Relaxed structures: MgCl2

Shear strain was applied to MgCl2 between [1-100] and [11-20]. The strain is the decrease of the right angle between them, in hundredths of a radian. Only the atoms relaxed in the strained cells.

MgCl2 (R-3m), relaxed in PBEsol+D3(BJ) (GPAW):
{"group": "R-3m", "cell": {"a": 3.577, "c": 16.948}, "sites": [["Cl", "6c", 0, 0, 0.2524], ["Mg", "3a", 0, 0, 0]]}

MgCl2 (R-3m), relaxed in PBEsol+D3 (SIESTA):
{"group": "R-3m", "cell": {"a": 3.612, "c": 17.001}, "sites": [["Cl", "6c", 0, 0, 0.2517], ["Mg", "3a", 0, 0, 0]]}

MgCl2 (R-3m), +1.8% shear strain between [1-100] and [11-20], relaxed in HSE06+D3 (VASP):
{"group": "P-1", "cell": {"a": 3.602, "b": 3.63, "c": 6.36, "alpha": 73.59, "beta": 73.64, "gamma": 60.78}, "sites": [["Cl", "2i", 0.2581, 0.2585, 0.226], ["Mg", "1a", 0, 0, 0]]}

MgCl2 (R-3m), +1.8% shear strain between [1-100] and [11-20], relaxed in rVV10 (VASP):
{"group": "P-1", "cell": {"a": 3.624, "b": 3.653, "c": 6.157, "alpha": 72.93, "beta": 72.98, "gamma": 60.78}, "sites": [["Cl", "2i", 0.2543, 0.2546, 0.238], ["Mg", "1a", 0, 0, 0]]}

MgCl2 (R-3m), +1.8% shear strain between [1-100] and [11-20], relaxed in r2SCAN+D3(BJ) (our DFT code):
{"group": "P-1", "cell": {"a": 3.593, "b": 3.622, "c": 6.193, "alpha": 73.18, "beta": 73.23, "gamma": 60.78}, "sites": [["Cl", "2i", 0.2554, 0.2562, 0.2341], ["Mg", "1a", 0, 0, 0]]}

MgCl2 (R-3m), +1.8% shear strain between [1-100] and [11-20], relaxed in optPBE-vdW (VASP):
{"group": "P-1", "cell": {"a": 3.634, "b": 3.663, "c": 6.272, "alpha": 73.2, "beta": 73.25, "gamma": 60.78}, "sites": [["Cl", "2i", 0.2558, 0.2563, 0.2329], ["Mg", "1a", 0, 0, 0]]}

MgCl2 (R-3m), +1.8% shear strain between [1-100] and [11-20], relaxed in r2SCAN+D4 (VASP):
{"group": "P-1", "cell": {"a": 3.59, "b": 3.619, "c": 6.243, "alpha": 73.33, "beta": 73.38, "gamma": 60.78}, "sites": [["Cl", "2i", 0.2564, 0.2568, 0.2317], ["Mg", "1a", 0, 0, 0]]}

MgCl2 (R-3m), +1.8% shear strain between [1-100] and [11-20], relaxed in PBEsol+D3 (SIESTA):
{"group": "P-1", "cell": {"a": 3.584, "b": 3.613, "c": 6.031, "alpha": 72.76, "beta": 72.81, "gamma": 60.78}, "sites": [["Cl", "2i", 0.2517, 0.2534, 0.2449], ["Mg", "1a", 0, 0, 0]]}

MgCl2 (R-3m), +3.6% shear strain between [1-100] and [11-20], relaxed in HSE06+D3 (VASP):
{"group": "P-1", "cell": {"a": 3.574, "b": 3.631, "c": 6.355, "alpha": 73.75, "beta": 73.85, "gamma": 61.56}, "sites": [["Cl", "2i", 0.2584, 0.2589, 0.2261], ["Mg", "1a", 0, 0, 0]]}

MgCl2 (R-3m), +3.6% shear strain between [1-100] and [11-20], relaxed in rVV10 (VASP):
{"group": "P-1", "cell": {"a": 3.596, "b": 3.653, "c": 6.152, "alpha": 73.1, "beta": 73.19, "gamma": 61.56}, "sites": [["Cl", "2i", 0.2545, 0.2552, 0.238], ["Mg", "1a", 0, 0, 0]]}

MgCl2 (R-3m), +3.6% shear strain between [1-100] and [11-20], relaxed in r2SCAN+D3(BJ) (our DFT code):
{"group": "P-1", "cell": {"a": 3.565, "b": 3.622, "c": 6.187, "alpha": 73.34, "beta": 73.44, "gamma": 61.56}, "sites": [["Cl", "2i", 0.2556, 0.257, 0.2342], ["Mg", "1a", 0, 0, 0]]}

MgCl2 (R-3m), +3.6% shear strain between [1-100] and [11-20], relaxed in optPBE-vdW (VASP):
{"group": "P-1", "cell": {"a": 3.606, "b": 3.663, "c": 6.266, "alpha": 73.37, "beta": 73.46, "gamma": 61.56}, "sites": [["Cl", "2i", 0.256, 0.2569, 0.2329], ["Mg", "1a", 0, 0, 0]]}

MgCl2 (R-3m), +3.6% shear strain between [1-100] and [11-20], relaxed in r2SCAN+D4 (VASP):
{"group": "P-1", "cell": {"a": 3.562, "b": 3.619, "c": 6.237, "alpha": 73.49, "beta": 73.59, "gamma": 61.56}, "sites": [["Cl", "2i", 0.2566, 0.2575, 0.2317], ["Mg", "1a", 0, 0, 0]]}

MgCl2 (R-3m), +3.6% shear strain between [1-100] and [11-20], relaxed in PBEsol+D3 (SIESTA):
{"group": "P-1", "cell": {"a": 3.556, "b": 3.613, "c": 6.026, "alpha": 72.93, "beta": 73.03, "gamma": 61.56}, "sites": [["Cl", "2i", 0.2519, 0.2549, 0.245], ["Mg", "1a", 0, 0, 0]]}

MgCl2 (R-3m), +5.4% shear strain between [1-100] and [11-20], relaxed in HSE06+D3 (VASP):
{"group": "P-1", "cell": {"a": 3.546, "b": 3.632, "c": 6.349, "alpha": 73.91, "beta": 74.06, "gamma": 62.34}, "sites": [["Cl", "2i", 0.2588, 0.2592, 0.2262], ["Mg", "1a", 0, 0, 0]]}

MgCl2 (R-3m), +5.4% shear strain between [1-100] and [11-20], relaxed in rVV10 (VASP):
{"group": "P-1", "cell": {"a": 3.567, "b": 3.654, "c": 6.146, "alpha": 73.26, "beta": 73.41, "gamma": 62.34}, "sites": [["Cl", "2i", 0.2549, 0.2557, 0.2381], ["Mg", "1a", 0, 0, 0]]}

MgCl2 (R-3m), +5.4% shear strain between [1-100] and [11-20], relaxed in r2SCAN+D3(BJ) (our DFT code):
{"group": "P-1", "cell": {"a": 3.537, "b": 3.623, "c": 6.182, "alpha": 73.51, "beta": 73.66, "gamma": 62.34}, "sites": [["Cl", "2i", 0.256, 0.2576, 0.2342], ["Mg", "1a", 0, 0, 0]]}

MgCl2 (R-3m), +5.4% shear strain between [1-100] and [11-20], relaxed in optPBE-vdW (VASP):
{"group": "P-1", "cell": {"a": 3.577, "b": 3.664, "c": 6.261, "alpha": 73.53, "beta": 73.68, "gamma": 62.34}, "sites": [["Cl", "2i", 0.2564, 0.2573, 0.233], ["Mg", "1a", 0, 0, 0]]}

MgCl2 (R-3m), +5.4% shear strain between [1-100] and [11-20], relaxed in PBEsol+D3(BJ) (GPAW):
{"group": "P-1", "cell": {"a": 3.494, "b": 3.579, "c": 5.998, "alpha": 73.2, "beta": 73.35, "gamma": 62.34}, "sites": [["Cl", "2i", 0.253, 0.2568, 0.243], ["Mg", "1a", 0, 0, 0]]}

MgCl2 (R-3m), +5.4% shear strain between [1-100] and [11-20], relaxed in r2SCAN+D4 (VASP):
{"group": "P-1", "cell": {"a": 3.534, "b": 3.62, "c": 6.232, "alpha": 73.66, "beta": 73.8, "gamma": 62.34}, "sites": [["Cl", "2i", 0.2571, 0.258, 0.2318], ["Mg", "1a", 0, 0, 0]]}

MgCl2 (R-3m), +5.4% shear strain between [1-100] and [11-20], relaxed in PBEsol+D3 (SIESTA):
{"group": "P-1", "cell": {"a": 3.528, "b": 3.614, "c": 6.02, "alpha": 73.1, "beta": 73.25, "gamma": 62.34}, "sites": [["Cl", "2i", 0.2523, 0.2562, 0.245], ["Mg", "1a", 0, 0, 0]]}
